Relaxed structures: PtIn5

Films of PtIn5 with (100) faces were cut to different thicknesses. Each has the bulk's composition, and bare surfaces. The in-plane lattice was held at the bulk's, and all atoms relaxed.

PtIn5 (P21/m), relaxed in PBEsol:
{"group": "P2_1/m", "cell": {"a": 4.173, "b": 8.372, "c": 7.941, "beta": 95.63}, "sites": [["In", "2a", 0, 0, 0], ["In", "2e", 0.2933, 0.25, 0.7413], ["In", "2e", 0.4038, 0.75, 0.8674], ["In", "4f", 0.2124, 0.0539, 0.3667], ["Pt", "2e", 0.2631, 0.75, 0.5061]]}

The (100) surface of PtIn5 (P21/m), 4.2 Å film, relaxed in r2SCAN:
12
Lattice="8.4218 0 0 0 7.9559 0 0 0 16.3546" pbc="T T F"
In 2.105 1.257 6.784
In 6.316 1.257 6.784
In 0 4.754 7.054
In 4.211 4.754 7.054
Pt 2.105 3.566 8.177
Pt 6.316 3.566 8.177
In 0 7.544 8.177
In 4.211 7.544 8.177
In 0 2.378 9.301
In 4.211 2.378 9.301
In 2.105 5.874 9.57
In 6.316 5.874 9.57

The (100) surface of PtIn5 (P21/m), 4.2 Å film, relaxed in PBEsol:
12
Lattice="8.3719 0 0 0 7.9406 0 0 0 16.3546" pbc="T T F"
In 2.093 1.249 6.809
In 6.279 1.249 6.809
In 0 4.759 7.076
In 4.186 4.759 7.076
Pt 2.093 3.559 8.177
Pt 6.279 3.559 8.177
In 0 7.529 8.177
In 4.186 7.529 8.177
In 0 2.358 9.278
In 4.186 2.358 9.278
In 2.093 5.869 9.545
In 6.279 5.869 9.545

The (100) surface of PtIn5 (P21/m), 8.3 Å film, relaxed in r2SCAN:
24
Lattice="8.4218 0 0 0 7.9559 0 0 0 20.5084" pbc="T T F"
In 2.105 1.597 6.104
In 4.635 4.685 7.239
In 7.998 4.685 7.239
In 6.316 1.311 7.299
Pt 2.105 3.81 7.557
In 0.467 7.516 7.91
In 3.743 7.516 7.91
Pt 6.316 3.458 9.121
In 0.484 2.312 9.193
In 3.726 2.312 9.193
In 6.316 6.399 9.458
In 2.105 5.51 9.709
In 6.316 1.209 10.799
In 2.105 0.32 11.05
In 4.695 4.407 11.315
In 7.937 4.407 11.315
Pt 2.105 3.26 11.387
In 4.678 7.159 12.598
In 7.954 7.159 12.598
Pt 6.316 2.909 12.951
In 2.105 5.408 13.209
In 0.424 2.034 13.269
In 3.787 2.034 13.269
In 6.316 5.122 14.405

The (100) surface of PtIn5 (P21/m), 8.3 Å film, relaxed in PBEsol:
24
Lattice="8.3719 0 0 0 7.9406 0 0 0 20.5084" pbc="T T F"
In 2.093 1.542 6.247
In 4.606 4.707 7.274
In 7.952 4.707 7.274
In 6.279 1.315 7.36
Pt 2.093 3.823 7.563
In 0.451 7.502 8.007
In 3.735 7.502 8.007
Pt 6.279 3.493 9.138
In 0.473 2.327 9.196
In 3.713 2.327 9.196
In 6.279 6.403 9.5
In 2.093 5.479 9.726
In 6.279 1.227 10.783
In 2.093 0.303 11.008
In 4.659 4.379 11.313
In 7.899 4.379 11.313
Pt 2.093 3.213 11.37
In 4.637 7.144 12.501
In 7.92 7.144 12.501
Pt 6.279 2.883 12.945
In 2.093 5.391 13.149
In 0.42 1.998 13.234
In 3.766 1.998 13.234
In 6.279 5.164 14.262

The (100) surface of PtIn5 (P21/m), 12.5 Å film, relaxed in r2SCAN:
36
Lattice="8.4218 0 0 0 7.9559 0 0 0 24.6621" pbc="T T F"
In 2.105 1.634 6.328
In 4.712 4.882 7.016
In 7.92 4.882 7.016
In 6.316 1.915 7.152
Pt 2.105 4.066 7.433
In 0.152 7.718 7.93
In 4.059 7.718 7.93
In 0.42 2.656 9.072
In 3.791 2.656 9.072
Pt 6.316 3.694 9.397
In 2.105 5.627 9.64
In 6.316 6.476 9.605
In 2.105 0.567 10.516
In 6.316 1.35 10.988
Pt 2.105 3.337 11.327
In 4.674 4.384 11.517
In 7.959 4.384 11.517
In 0 7.131 12.331
In 4.211 7.131 12.331
In 0.463 1.922 13.145
In 3.748 1.922 13.145
Pt 6.316 2.97 13.335
In 2.105 4.957 13.674
In 6.316 5.74 14.146
In 6.316 0.68 15.022
In 2.105 7.787 15.057
Pt 2.105 2.613 15.265
In 4.631 3.651 15.59
In 8.002 3.651 15.59
In 4.363 6.544 16.732
In 8.27 6.544 16.732
Pt 6.316 2.241 17.229
In 2.105 4.391 17.51
In 0.501 1.425 17.646
In 3.709 1.425 17.646
In 6.316 4.672 18.334

The (100) surface of PtIn5 (P21/m), 12.5 Å film, relaxed in PBEsol:
36
Lattice="8.3719 0 0 0 7.9406 0 0 0 24.6621" pbc="T T F"
In 2.093 1.602 6.357
In 4.682 4.823 7.148
In 7.876 4.823 7.148
In 6.279 1.671 7.323
Pt 2.093 4.003 7.479
In 0.294 7.627 8.034
In 3.892 7.627 8.034
In 0.436 2.583 9.13
In 3.75 2.583 9.13
Pt 6.279 3.669 9.367
In 6.279 6.485 9.617
In 2.093 5.567 9.693
In 2.093 0.554 10.62
In 6.279 1.335 10.981
Pt 2.093 3.326 11.381
In 4.646 4.373 11.491
In 7.912 4.373 11.491
In 0 7.117 12.331
In 4.186 7.117 12.331
In 0.46 1.922 13.171
In 3.726 1.922 13.171
Pt 6.279 2.969 13.281
In 2.093 4.96 13.681
In 6.279 5.74 14.042
In 6.279 0.727 14.969
In 2.093 7.75 15.045
Pt 2.093 2.626 15.295
In 4.622 3.711 15.532
In 7.936 3.711 15.532
In 4.48 6.608 16.628
In 8.078 6.608 16.628
Pt 6.279 2.292 17.184
In 2.093 4.623 17.339
In 0.496 1.471 17.514
In 3.69 1.471 17.514
In 6.279 4.692 18.305
